BeHgMg2Te4 (R3m)

BeHgMg2Te4 was built from BeHgZn2S4 (R3m; itself made from BeZn3S4 by substitution) by replacing Zn by Mg, then replacing S by Te.

Method
Structure relaxed by r2SCAN in our DFT code. Also run on that structure: G0W0@r2SCAN (VASP). Relaxed separately: PBEsol (our DFT code).

Computing times, on virtual CPUs of a shared AMD EPYC server
Method | k-points | One run
r2SCAN (our DFT code) | 7×7×7 | 2.3 min on 1 CPU
PBEsol (our DFT code) | 7×7×7 | 2 min on 1 CPU
r2SCAN+D4 (our DFT code) | 7×7×7 | 76 s on 1 CPU
MN15-L (VASP) | 7×7×7 | not given
HSE06 (our DFT code) | 4×4×4 | 1.7 min on 2 CPUs
sX-LDA (VASP) | 4×4×4 | not given
G0W0@r2SCAN (VASP) | 4×4×4 | not given
evGW0@PBEsol (VASP) | 3×3×3 | not given
One run is the wall time to compute the 8-atom cell from scratch, at fixed geometry with those k-points, plus any analysis of its bands, orbitals and charges, which differs between methods.

The G0W0@r2SCAN gap is rough, as its basis and k-mesh aren't fully converged. Spin-orbit coupling is left out of the properties listed below, though the crystal holds Hg and Te.

Structure
The crystal is trigonal (R3m). Its primitive cell in POSCAR format:
BeHgMg2Te4
1.0
-3.8368 -2.2152 0
3.8368 -2.2152 0
1.2789 2.2152 14.7403
Be Te Mg Hg
1 4 2 1
Direct
0.4978 0.7489 0.2467
0.8813 0.9407 0.822
0.3749 0.1875 0.5624
0.8623 0.4311 0.2934
0.3873 0.6937 0.081
0.0069 0.0034 0.0103
0.5005 0.2503 0.7508
0.989 0.4945 0.4835

Stability
At 0 K, r2SCAN finds a vibration that is very soft or unstable, though PBEsol in the program VASP finds no imaginary vibration at the zone centre.

Properties
Property | Method and value
Band gap (eV) | r2SCAN gives 1.30, G0W0@r2SCAN gives 1.90, PBEsol gives 0.88
Formation energy (eV/atom) | r2SCAN gives −0.627, PBEsol gives −0.469
Volume per atom (Å³) | r2SCAN gives 31.32, PBEsol gives 30.66
Bulk modulus (GPa) | PBEsol gives 41

In r2SCAN the gap is direct; the valence edge is mainly Te p; the conduction edge is mainly Hg s and Te s. The self-consistent evGW0@PBEsol in the program VASP gives a band gap of 1.72 eV.